CsAg2PS4 (I-42m)

This crystal was modelled from KAg2PS4 (I-42m) by replacing K by Cs.

VASP relaxed the cell in PBEsol, with PBE PAW potentials (P, S, Ag, Cs_sv), a 520 eV cutoff, Gaussian smearing of 0.02 eV. That geometry also served for the hybrid HSE06@PBE (GPAW). A copy was also relaxed with the machine-learned potential PET-OMat-S.

Computing times, on virtual CPUs of a shared Intel Xeon server
Method | k-points | One run
PBEsol (VASP) | 5×5×5 | not given
r2SCAN+D3(BJ) (VASP) | 5×5×5 | not given
HSE06@PBE (GPAW) | 3×3×3 | 92 s on 2 CPUs
PET-OMat-S | n/a | under 1 s on 1 CPU
One run is the wall time to compute the 8-atom cell from scratch, at fixed geometry with those k-points, plus any analysis of its bands, orbitals and charges, which differs between methods.

A machine-learned potential finds that this structure, once disturbed, distorts and gains at least 37 meV per atom. The formation energy's elemental references include orthorhombic P and the S8 molecule.

Property | PBEsol | HSE06@PBE | PET-OMat-S
Band gap (eV) | 1.15 | 2.33 | n/a
Formation energy (eV/atom) | −0.471 | n/a | −0.466
Volume per atom (Å³) | 23.32 | n/a | 25.06
Mean static permittivity | 9.7 | n/a | n/a

In PBEsol the gap is indirect; the valence edge is mainly S p and Ag d; the conduction edge is mainly Ag s and S s. r2SCAN+D3(BJ) in the program VASP disagrees on the formation energy, giving −0.620 eV/atom.

At 0 K, PBEsol finds almost no stiffness against one strain, though PBEsol in the program Quantum ESPRESSO finds no imaginary vibration at the zone centre.

The crystal is tetragonal (I-42m). Its primitive cell in extended XYZ format, in Å:
8
Lattice="-3.31 3.31 4.2571 3.31 -3.31 4.2571 3.31 3.31 -4.2571" pbc="T T T"
P 0 0 0
S 2.123 -2.123 5.449
S -2.123 2.123 5.449
S 2.123 2.123 3.065
S 1.187 1.187 -1.192
Cs 0 0 4.257
Ag 3.31 0 2.129
Ag 0 3.31 2.129